Relaxed structures: CuInSe2

The amount of I in CuInSe2 was varied, by putting it in place of one Se atom (next to 1 Cu and 3 In) in cells of 28, 16 and 8 atoms. In each cell the atoms and the lattice relaxed.

I substituting for Se (next to 1 Cu and 3 In) in CuInSe2 (R3m), 7.14% I, relaxed in PBE (VASP):
{"group": "R3", "cell": {"a": 11.098, "c": 20.579}, "sites": [["Cu", "3a", 0, 0, 0.7599], ["Cu", "9b", 0.0456, 0.2373, 0.4412], ["Cu", "9b", 0.1409, 0.7154, 0.7765], ["I", "3a", 0, 0, 0.9029], ["In", "3a", 0, 0, 0.2945], ["In", "9b", 0.0537, 0.2686, 0.9686], ["In", "9b", 0.1416, 0.7105, 0.2936], ["Se", "3a", 0, 0, 0.4204], ["Se", "9b", 0.0452, 0.2352, 0.5662], ["Se", "9b", 0.0475, 0.2357, 0.0923], ["Se", "9b", 0.1418, 0.7115, 0.9003], ["Se", "9b", 0.1431, 0.7159, 0.4187]]}

I substituting for Se (next to 1 Cu and 3 In) in CuInSe2 (R3m), 12.5% I, relaxed in PBE (VASP):
{"group": "R3m", "cell": {"a": 8.418, "c": 20.758}, "sites": [["Cu", "3a", 0, 0, 0.4728], ["Cu", "9b", 0.1687, 0.3375, 0.8229], ["I", "3a", 0, 0, 0.622], ["In", "3a", 0, 0, 0.0068], ["In", "9b", 0.0494, 0.5247, 0.0157], ["Se", "3a", 0, 0, 0.1315], ["Se", "9b", 0.006, 0.503, 0.6118], ["Se", "9b", 0.1691, 0.3383, 0.4719]]}

I substituting for Se (next to 1 Cu and 3 In) in CuInSe2 (R3m), 25% I, relaxed in PBE (VASP):
8
Lattice="2.0597 -3.5675 0 -2.0597 -3.5675 0 0 -2.3783 -15.355" pbc="T T T"
I 0 -7.135 -13.657
Cu 0 -7.135 -10.899
Se 0 -4.757 -10.464
In 0 -4.757 -7.869
Se 0 -2.378 -6.618
Cu 0 -2.378 -4.002
Se 0 -7.135 -3.572
In 0 -7.135 -0.501
